Relaxed structures: CsRb2ReO4

In CsRb2ReO4, every Re atom was replaced by Mn or Tc. Each began in the structure of CsRb2ReO4, and the atoms and the lattice relaxed within its symmetry.

CsRb2ReO4 (I-4), relaxed in r2SCAN (VASP):
{"group": "I-4", "cell": {"a": 6.562, "c": 8.213}, "sites": [["Cs", "2a", 0, 0, 0], ["O", "8g", 0.1823, 0.703, 0.2975], ["Rb", "2b", 0, 0, 0.5], ["Rb", "2d", 0, 0.5, 0.75], ["Re", "2c", 0, 0.5, 0.25]]}

CsRb2ReO4 (I-4), relaxed in LDA (Quantum ESPRESSO):
{"group": "I-4", "cell": {"a": 6.41, "c": 7.844}, "sites": [["Cs", "2a", 0, 0, 0], ["O", "8g", 0.1862, 0.7052, 0.2973], ["Rb", "2b", 0, 0, 0.5], ["Rb", "2d", 0, 0.5, 0.75], ["Re", "2c", 0, 0.5, 0.25]]}

CsRb2ReO4 (I-4), relaxed in r2SCAN-L (VASP):
{"group": "I-4", "cell": {"a": 6.558, "c": 8.114}, "sites": [["Cs", "2a", 0, 0, 0], ["O", "8g", 0.1841, 0.7047, 0.2948], ["Rb", "2b", 0, 0, 0.5], ["Rb", "2d", 0, 0.5, 0.75], ["Re", "2c", 0, 0.5, 0.25]]}

CsRb2ReO4 (I-4), relaxed in PBEsol+U (SIESTA):
{"group": "I-4", "cell": {"a": 6.519, "c": 8.116}, "sites": [["Cs", "2a", 0, 0, 0], ["O", "8g", 0.1841, 0.703, 0.2976], ["Rb", "2b", 0, 0, 0.5], ["Rb", "2d", 0, 0.5, 0.75], ["Re", "2c", 0, 0.5, 0.25]]}

CsRb2MnO4 (I-4), spin-polarized, unstable to distortion according to a learned potential, relaxed in PBEsol (VASP):
{"group": "I-4", "cell": {"a": 5.793, "c": 10.895}, "sites": [["Cs", "2a", 0, 0, 0], ["Mn", "2c", 0, 0.5, 0.25], ["O", "8g", 0.1582, 0.6819, 0.3393], ["Rb", "2b", 0, 0, 0.5], ["Rb", "2d", 0, 0.5, 0.75]]}

CsRb2MnO4 (I-4), spin-polarized, unstable to distortion according to a learned potential, relaxed in r2SCAN (VASP):
{"group": "I-4", "cell": {"a": 5.829, "c": 11.012}, "sites": [["Cs", "2a", 0, 0, 0], ["Mn", "2c", 0, 0.5, 0.25], ["O", "8g", 0.1551, 0.6829, 0.3383], ["Rb", "2b", 0, 0, 0.5], ["Rb", "2d", 0, 0.5, 0.75]]}

CsRb2MnO4 (I-4), spin-polarized, unstable to distortion according to a learned potential, relaxed in PBEsol+U (SIESTA):
{"group": "I-4", "cell": {"a": 5.826, "c": 10.821}, "sites": [["Cs", "2a", 0, 0, 0], ["Mn", "2c", 0, 0.5, 0.25], ["O", "8g", 0.1595, 0.6817, 0.3401], ["Rb", "2b", 0, 0, 0.5], ["Rb", "2d", 0, 0.5, 0.75]]}

CsRb2TcO4 (I-4), unstable to distortion according to a learned potential, relaxed in LDA (Quantum ESPRESSO) (doubtful: it relaxed to a cell whose proportions differ from the given one's by over 8%):
{"group": "I-4", "cell": {"a": 6.331, "c": 8.119}, "sites": [["Cs", "2a", 0, 0, 0], ["O", "8g", 0.1832, 0.7022, 0.3123], ["Rb", "2b", 0, 0, 0.5], ["Rb", "2d", 0, 0.5, 0.75], ["Tc", "2c", 0, 0.5, 0.25]]}

CsRb2TcO4 (I-4), unstable to distortion according to a learned potential, relaxed in r2SCAN-L (VASP):
{"group": "I-4", "cell": {"a": 6.478, "c": 8.405}, "sites": [["Cs", "2a", 0, 0, 0], ["O", "8g", 0.1795, 0.7008, 0.3111], ["Rb", "2b", 0, 0, 0.5], ["Rb", "2d", 0, 0.5, 0.75], ["Tc", "2c", 0, 0.5, 0.25]]}

CsRb2TcO4 (I-4), unstable to distortion according to a learned potential, relaxed in HSEsol (VASP):
{"group": "I-4", "cell": {"a": 6.365, "c": 8.607}, "sites": [["Cs", "2a", 0, 0, 0], ["O", "8g", 0.1778, 0.6983, 0.3155], ["Rb", "2b", 0, 0, 0.5], ["Rb", "2d", 0, 0.5, 0.75], ["Tc", "2c", 0, 0.5, 0.25]]}

CsRb2TcO4 (I-4), unstable to distortion according to a learned potential, relaxed in PBEsol+U (SIESTA):
{"group": "I-4", "cell": {"a": 6.438, "c": 8.43}, "sites": [["Cs", "2a", 0, 0, 0], ["O", "8g", 0.1815, 0.7004, 0.3127], ["Rb", "2b", 0, 0, 0.5], ["Rb", "2d", 0, 0.5, 0.75], ["Tc", "2c", 0, 0.5, 0.25]]}

CsRb2MnO4 (I-4), held on the lattice of CsRb2ReO4, spin-polarized, relaxed in HSE06 (VASP):
{"group": "I-4", "cell": {"a": 6.534, "c": 8.5}, "sites": [["Cs", "2a", 0, 0, 0], ["Mn", "2c", 0, 0.5, 0.25], ["O", "8g", 0.1415, 0.661, 0.3609], ["Rb", "2b", 0, 0, 0.5], ["Rb", "2d", 0, 0.5, 0.75]]}

CsRb2MnO4 (I-4), held on the lattice of CsRb2ReO4, spin-polarized, relaxed in PBEsol (VASP):
{"group": "I-4", "cell": {"a": 6.508, "c": 8.193}, "sites": [["Cs", "2a", 0, 0, 0], ["Mn", "2c", 0, 0.5, 0.25], ["O", "8g", 0.1438, 0.6622, 0.3653], ["Rb", "2b", 0, 0, 0.5], ["Rb", "2d", 0, 0.5, 0.75]]}

CsRb2MnO4 (I-4), held on the lattice of CsRb2ReO4, spin-polarized, relaxed in r2SCAN (VASP):
{"group": "I-4", "cell": {"a": 6.562, "c": 8.213}, "sites": [["Cs", "2a", 0, 0, 0], ["Mn", "2c", 0, 0.5, 0.25], ["O", "8g", 0.1414, 0.6619, 0.3653], ["Rb", "2b", 0, 0, 0.5], ["Rb", "2d", 0, 0.5, 0.75]]}

CsRb2MnO4 (I-4), held on the lattice of CsRb2ReO4, spin-polarized, relaxed in r2SCAN-L (VASP):
{"group": "I-4", "cell": {"a": 6.558, "c": 8.115}, "sites": [["Cs", "2a", 0, 0, 0], ["Mn", "2c", 0, 0.5, 0.25], ["O", "8g", 0.1424, 0.6626, 0.3669], ["Rb", "2b", 0, 0, 0.5], ["Rb", "2d", 0, 0.5, 0.75]]}

CsRb2MnO4 (I-4), held on the lattice of CsRb2ReO4, spin-polarized, relaxed in PBEsol+U (SIESTA):
{"group": "I-4", "cell": {"a": 6.519, "c": 8.114}, "sites": [["Cs", "2a", 0, 0, 0], ["Mn", "2c", 0, 0.5, 0.25], ["O", "8g", 0.1451, 0.6627, 0.367], ["Rb", "2b", 0, 0, 0.5], ["Rb", "2d", 0, 0.5, 0.75]]}
